Relaxed structures: TiVInC

Films of TiVInC with (11-20) faces were cut to different thicknesses. Each has the bulk's composition, and bare surfaces. The in-plane lattice was held at the bulk's, and all atoms relaxed.

The (11-20) surface of TiVInC (P63mc), 4.6 Å film, relaxed in r2SCAN:
24
Lattice="13.7976 0 0 0 5.3219 0 0 0 16.0482" pbc="T T F"
In 9.385 0.667 6.403
In 2.487 4.654 6.403
Ti 13.754 1.074 6.538
Ti 6.855 4.248 6.538
C 5.802 2.564 6.568
C 12.7 2.758 6.568
V 4.683 1.049 6.853
V 11.581 4.273 6.853
C 12.759 0.098 8.024
Ti 7.002 1.656 8.024
V 11.668 1.843 8.024
In 2.322 1.999 8.024
In 9.221 3.323 8.024
V 4.77 3.478 8.024
Ti 0.104 3.666 8.024
C 5.86 5.224 8.024
V 4.683 1.049 9.195
V 11.581 4.273 9.195
Ti 13.754 1.074 9.511
C 5.802 2.564 9.48
C 12.7 2.758 9.48
Ti 6.855 4.248 9.511
In 9.385 0.667 9.645
In 2.487 4.654 9.645

The (11-20) surface of TiVInC (P63mc), 4.6 Å film, relaxed in PBEsol:
24
Lattice="13.7066 0 0 0 5.2802 0 0 0 16.0482" pbc="T T F"
In 9.322 0.69 6.419
In 2.468 4.59 6.419
Ti 13.677 1.05 6.554
C 5.757 2.553 6.578
C 12.61 2.728 6.578
Ti 6.824 4.23 6.554
V 4.65 1.029 6.855
V 11.504 4.251 6.855
C 12.667 0.097 8.024
Ti 6.954 1.652 8.024
V 11.589 1.822 8.024
In 2.309 1.964 8.024
In 9.163 3.316 8.024
V 4.736 3.458 8.024
Ti 0.101 3.628 8.024
C 5.814 5.183 8.024
V 4.65 1.029 9.193
V 11.504 4.251 9.193
Ti 13.677 1.05 9.495
C 5.757 2.553 9.471
C 12.61 2.728 9.471
Ti 6.824 4.23 9.495
In 9.322 0.69 9.629
In 2.468 4.59 9.629

The (11-20) surface of TiVInC (P63mc), 4.6 Å film, relaxed in r2SCAN+rVV10:
24
Lattice="13.7734 0 0 0 5.3 0 0 0 16.0482" pbc="T T F"
In 9.37 0.679 6.41
In 2.483 4.621 6.41
Ti 13.735 1.066 6.536
Ti 6.848 4.234 6.536
C 5.792 2.552 6.567
C 12.679 2.748 6.567
V 4.669 1.042 6.854
V 11.556 4.258 6.854
C 12.737 0.099 8.024
Ti 6.993 1.649 8.024
V 11.645 1.836 8.024
In 2.316 1.982 8.024
In 9.202 3.318 8.024
V 4.758 3.464 8.024
Ti 0.106 3.651 8.024
C 5.85 5.201 8.024
V 4.669 1.042 9.195
V 11.556 4.258 9.195
Ti 13.735 1.066 9.513
C 5.792 2.552 9.481
C 12.679 2.748 9.481
Ti 6.848 4.234 9.513
In 9.37 0.679 9.638
In 2.483 4.621 9.638

The (11-20) surface of TiVInC (P63mc), 6.1 Å film, relaxed in r2SCAN:
32
Lattice="13.7976 0 0 0 5.3219 0 0 0 17.5723" pbc="T T F"
In 9.377 0.683 6.45
In 2.478 4.639 6.45
Ti 13.688 0.971 6.489
Ti 6.79 4.351 6.489
C 5.748 2.629 6.609
C 12.647 2.693 6.609
V 4.759 1.025 6.737
V 11.658 4.297 6.737
In 2.399 1.938 7.904
In 9.298 3.383 7.904
C 12.726 0.051 8.014
Ti 6.968 1.721 8.028
Ti 0.069 3.601 8.028
C 5.828 5.271 8.014
V 11.665 1.78 8.082
V 4.767 3.542 8.082
Ti 0.069 0.94 9.545
V 4.767 0.881 9.491
Ti 6.968 4.382 9.545
V 11.665 4.441 9.491
C 5.828 2.61 9.559
C 12.726 2.712 9.559
In 9.298 0.723 9.668
In 2.399 4.599 9.668
V 11.658 1.636 10.835
V 4.759 3.686 10.835
C 12.647 0.032 10.963
C 5.748 5.29 10.963
Ti 6.79 1.69 11.083
In 2.478 1.978 11.123
In 9.377 3.344 11.123
Ti 13.688 3.632 11.083

The (11-20) surface of TiVInC (P63mc), 6.1 Å film, relaxed in PBEsol:
32
Lattice="13.7066 0 0 0 5.2802 0 0 0 17.5723" pbc="T T F"
In 9.318 0.703 6.464
Ti 13.612 0.97 6.513
Ti 6.759 4.311 6.513
In 2.465 4.578 6.464
C 5.71 2.606 6.615
C 12.563 2.675 6.615
V 4.715 1.014 6.762
V 11.569 4.267 6.762
In 2.38 1.911 7.916
In 9.233 3.369 7.916
C 12.643 0.05 8.02
Ti 6.923 1.71 8.035
Ti 0.07 3.57 8.035
C 5.79 5.23 8.02
V 11.587 1.765 8.089
V 4.734 3.515 8.089
Ti 0.07 0.93 9.538
V 4.734 0.875 9.483
Ti 6.923 4.35 9.538
V 11.587 4.406 9.483
C 5.79 2.59 9.553
C 12.643 2.691 9.553
In 9.233 0.729 9.656
In 2.38 4.551 9.656
V 11.569 1.627 10.811
V 4.715 3.654 10.811
C 12.563 0.035 10.957
C 5.71 5.246 10.957
Ti 6.759 1.671 11.06
In 2.465 1.938 11.108
In 9.318 3.343 11.108
Ti 13.612 3.61 11.06

The (11-20) surface of TiVInC (P63mc), 6.1 Å film, relaxed in r2SCAN+rVV10:
32
Lattice="13.7734 0 0 0 5.3 0 0 0 17.5723" pbc="T T F"
In 9.36 0.692 6.459
Ti 13.667 0.961 6.487
Ti 6.78 4.34 6.487
In 2.473 4.608 6.459
C 5.737 2.619 6.608
C 12.624 2.681 6.608
V 4.751 1.015 6.733
V 11.637 4.285 6.733
In 2.396 1.921 7.911
In 9.282 3.379 7.911
C 12.704 0.049 8.016
Ti 6.958 1.717 8.028
Ti 0.072 3.583 8.028
C 5.817 5.251 8.016
V 11.642 1.773 8.079
V 4.755 3.527 8.079
Ti 0.072 0.933 9.544
V 4.755 0.877 9.494
Ti 6.958 4.367 9.544
V 11.642 4.423 9.494
C 5.817 2.601 9.556
C 12.704 2.699 9.556
In 9.282 0.729 9.661
In 2.396 4.571 9.661
V 11.637 1.635 10.84
V 4.751 3.665 10.84
C 12.624 0.031 10.964
C 5.737 5.269 10.964
Ti 6.78 1.689 11.086
In 2.473 1.958 11.113
In 9.36 3.342 11.113
Ti 13.667 3.611 11.086

The (11-20) surface of TiVInC (P63mc), 7.6 Å film, relaxed in r2SCAN:
40
Lattice="13.7976 0 0 0 5.3219 0 0 0 19.0964" pbc="T T F"
In 9.378 0.717 6.393
In 2.479 4.605 6.393
Ti 13.678 0.965 6.507
Ti 6.779 4.357 6.507
C 5.741 2.62 6.595
C 12.64 2.702 6.595
V 4.748 1.009 6.752
V 11.647 4.312 6.752
In 2.383 1.908 7.878
In 9.282 3.414 7.878
C 12.71 0.05 8.044
Ti 6.971 1.708 7.989
V 11.65 1.802 8.034
V 4.751 3.519 8.034
Ti 0.073 3.614 7.989
C 5.812 5.272 8.044
In 9.361 0.812 9.548
Ti 0.041 0.932 9.548
V 4.791 0.878 9.548
C 5.823 2.622 9.548
C 12.722 2.7 9.548
Ti 6.94 4.39 9.548
V 11.69 4.444 9.548
In 2.462 4.51 9.548
C 12.71 0.05 11.052
Ti 6.971 1.708 11.107
V 11.65 1.802 11.062
V 4.751 3.519 11.062
Ti 0.073 3.614 11.107
C 5.812 5.272 11.052
In 2.383 1.908 11.218
In 9.282 3.414 11.218
V 4.748 1.009 12.344
V 11.647 4.312 12.344
C 5.741 2.62 12.501
C 12.64 2.702 12.501
Ti 13.678 0.965 12.589
Ti 6.779 4.357 12.589
In 9.378 0.717 12.703
In 2.479 4.605 12.703

The (11-20) surface of TiVInC (P63mc), 7.6 Å film, relaxed in r2SCAN+rVV10:
40
Lattice="13.7734 0 0 0 5.3 0 0 0 19.0964" pbc="T T F"
In 9.361 0.727 6.404
In 2.474 4.573 6.404
Ti 13.659 0.955 6.508
Ti 6.772 4.345 6.508
C 5.731 2.611 6.597
C 12.617 2.689 6.597
V 4.737 1.002 6.748
V 11.624 4.298 6.748
In 2.38 1.89 7.89
In 9.267 3.41 7.89
C 12.687 0.048 8.046
Ti 6.961 1.704 7.992
V 11.626 1.794 8.036
V 4.739 3.506 8.036
Ti 0.075 3.596 7.992
C 5.8 5.252 8.046
In 9.343 0.812 9.548
Ti 0.044 0.925 9.548
V 4.777 0.876 9.548
C 5.812 2.612 9.548
C 12.699 2.688 9.548
Ti 6.931 4.375 9.548
V 11.664 4.424 9.548
In 2.457 4.488 9.548
C 12.687 0.048 11.051
Ti 6.961 1.704 11.104
V 11.626 1.794 11.06
V 4.739 3.506 11.06
Ti 0.075 3.596 11.104
C 5.8 5.252 11.051
In 2.38 1.89 11.206
In 9.267 3.41 11.206
V 4.737 1.002 12.348
V 11.624 4.298 12.348
C 5.731 2.611 12.5
C 12.617 2.689 12.5
Ti 13.659 0.955 12.589
Ti 6.772 4.345 12.589
In 9.361 0.727 12.693
In 2.474 4.573 12.693
